Relaxed structures: YSc2InN4

Biaxial strain was applied to YSc2InN4 in the (0001) plane. Positive strain is tensile. The atoms and the rest of the lattice relaxed, so that the only stress is the imposed one.

YSc2InN4 (R3m), -1.2% biaxial strain in the (0001) plane, relaxed in PBEsol (VASP):
{"group": "R3m", "cell": {"a": 3.242, "c": 31.845}, "sites": [["In", "3a", 0, 0, 0.2479], ["N", "3a", 0, 0, 0.1257], ["N", "3a", 0, 0, 0.3787], ["N", "3a", 0, 0, 0.6233], ["N", "3a", 0, 0, 0.8712], ["Sc", "3a", 0, 0, 0.4998], ["Sc", "3a", 0, 0, 0.7528], ["Y", "3a", 0, 0, 0.0006]]}

YSc2InN4 (R3m), -2.4% biaxial strain in the (0001) plane, relaxed in PBEsol (VASP):
{"group": "R3m", "cell": {"a": 3.203, "c": 32.053}, "sites": [["In", "3a", 0, 0, 0.2479], ["N", "3a", 0, 0, 0.1257], ["N", "3a", 0, 0, 0.3789], ["N", "3a", 0, 0, 0.6232], ["N", "3a", 0, 0, 0.8712], ["Sc", "3a", 0, 0, 0.4997], ["Sc", "3a", 0, 0, 0.7528], ["Y", "3a", 0, 0, 0.0006]]}

YSc2InN4 (R3m), -3.6% biaxial strain in the (0001) plane, relaxed in PBEsol (VASP):
{"group": "R3m", "cell": {"a": 3.164, "c": 32.263}, "sites": [["In", "3a", 0, 0, 0.2478], ["N", "3a", 0, 0, 0.1257], ["N", "3a", 0, 0, 0.379], ["N", "3a", 0, 0, 0.6232], ["N", "3a", 0, 0, 0.8712], ["Sc", "3a", 0, 0, 0.4996], ["Sc", "3a", 0, 0, 0.7528], ["Y", "3a", 0, 0, 0.0006]]}

YSc2InN4 (R3m), -3.6% biaxial strain in the (0001) plane, other dimensions held, relaxed in PBEsol (VASP):
{"group": "R3m", "cell": {"a": 3.164, "c": 31.64}, "sites": [["In", "3a", 0, 0, 0.2477], ["N", "3a", 0, 0, 0.1258], ["N", "3a", 0, 0, 0.3791], ["N", "3a", 0, 0, 0.6231], ["N", "3a", 0, 0, 0.8712], ["Sc", "3a", 0, 0, 0.4997], ["Sc", "3a", 0, 0, 0.7528], ["Y", "3a", 0, 0, 0.0006]]}
